Relaxed structures: Ni2MoGe3

Films of Ni2MoGe3 were cut with (010) or (110) faces. Each has the bulk's composition, and bare surfaces. Indices refer to the conventional cell of the ordered crystal (Pmc21). The in-plane lattice was held at the bulk's, and all atoms relaxed.

Ni2MoGe3 (Pmc21), relaxed in PBEsol:
{"group": "Pmc2_1", "cell": {"a": 3.527, "b": 8.804, "c": 5.34}, "sites": [["Ge", "2a", 0, 0.3935, 0.1748], ["Ge", "2b", 0.5, 0.0839, 0.3411], ["Ge", "2b", 0.5, 0.2824, 0.8029], ["Mo", "2a", 0, 0.103, 0.0001], ["Ni", "2a", 0, 0.2221, 0.5079], ["Ni", "2b", 0.5, 0.4596, 0.4812]]}

The (010) surface of Ni2MoGe3 (Pmc21), 8.8 Å film, relaxed in r2SCAN:
12
Lattice="5.3695 0 0 0 3.5212 0 0 0 20.3259" pbc="T T F"
Ge 1.8 1.761 6.449
Mo 0.065 0 6.807
Ni 2.727 0 7.621
Ge 4.252 1.761 8.185
Ge 0.959 0 9.195
Ni 2.589 1.761 9.84
Ni 5.274 1.761 10.486
Ge 3.644 0 11.131
Ge 1.567 1.761 12.141
Ni 0.042 0 12.705
Mo 2.75 0 13.519
Ge 4.485 1.761 13.877

The (010) surface of Ni2MoGe3 (Pmc21), 8.8 Å film, relaxed in PBEsol:
12
Lattice="5.34 0 0 0 3.5265 0 0 0 20.3259" pbc="T T F"
Ge 1.8 1.763 6.519
Mo 0.064 0 6.838
Ni 2.72 0 7.668
Ge 4.246 1.763 8.207
Ge 0.939 0 9.228
Ni 2.555 1.763 9.817
Ni 5.225 1.763 10.509
Ge 3.609 0 11.098
Ge 1.576 1.763 12.119
Ni 0.05 0 12.658
Mo 2.734 0 13.488
Ge 4.47 1.763 13.807

The (110) surface of Ni2MoGe3 (Pmc21), 9.8 Å film, relaxed in r2SCAN:
36
Lattice="5.3695 0 0 0 9.5778 0 0 0 22.272" pbc="T T F"
Ge 1.197 1.036 6.114
Ge 3.743 4.485 6.888
Ni 0.154 3.053 7.198
Ge 4.365 8 7.34
Mo 2.824 2.194 7.579
Ni 2.709 6.469 7.888
Ni 5.268 5.865 8.033
Mo 5.295 0.594 8.177
Ni 2.694 9.177 8.435
Ge 1.636 4.374 8.474
Ge 1.014 7.71 9.064
Ge 4.563 2.737 9.285
Ge 1.827 1.333 9.737
Ge 3.659 5.872 9.943
Ge 4.277 9.218 10.374
Ni 0.077 4.497 10.471
Mo 2.682 3.534 10.795
Ni 2.617 7.741 11.057
Ni 5.301 7.134 11.215
Mo 5.366 1.764 11.477
Ni 2.762 0.801 11.801
Ge 1.593 5.658 11.898
Ge 0.974 9.004 12.329
Ge 4.511 3.965 12.535
Ge 1.878 2.561 12.987
Ge 3.699 7.166 13.208
Ge 4.32 0.924 13.798
Ni 0.009 5.699 13.837
Mo 2.61 4.704 14.095
Ni 2.583 9.01 14.239
Ni 0.024 8.407 14.384
Mo 0.139 3.104 14.693
Ge 1.681 6.876 14.932
Ni 2.839 2.245 15.074
Ge 1.058 0.813 15.384
Ge 3.882 4.262 16.158

The (110) surface of Ni2MoGe3 (Pmc21), 9.8 Å film, relaxed in PBEsol:
36
Lattice="5.34 0 0 0 9.484 0 0 0 22.272" pbc="T T F"
Ge 1.245 0.896 6.137
Ge 3.723 4.406 6.89
Ni 0.167 2.965 7.174
Ge 4.345 7.888 7.316
Mo 2.806 2.13 7.584
Ni 2.671 6.386 7.871
Ni 5.236 5.775 8.035
Mo 5.269 0.554 8.185
Ni 2.671 9.061 8.41
Ge 1.621 4.29 8.486
Ge 0.998 7.607 9.091
Ge 4.537 2.703 9.27
Ge 1.814 1.287 9.748
Ge 3.628 5.814 9.929
Ge 4.255 9.128 10.366
Ni 0.086 4.452 10.46
Mo 2.668 3.482 10.797
Ni 2.58 7.681 11.037
Ni 5.25 7.049 11.235
Mo 5.338 1.764 11.475
Ni 2.756 0.794 11.812
Ge 1.585 5.602 11.906
Ge 0.958 8.916 12.343
Ge 4.484 3.959 12.524
Ge 1.867 2.543 13.002
Ge 3.668 7.123 13.181
Ge 4.291 0.956 13.786
Ni 0.001 5.669 13.862
Mo 2.599 4.692 14.087
Ni 2.566 8.955 14.237
Ni 0.001 8.344 14.401
Mo 0.136 3.116 14.688
Ge 1.675 6.842 14.956
Ni 2.837 2.282 15.098
Ge 1.053 0.84 15.382
Ge 3.915 4.35 16.135
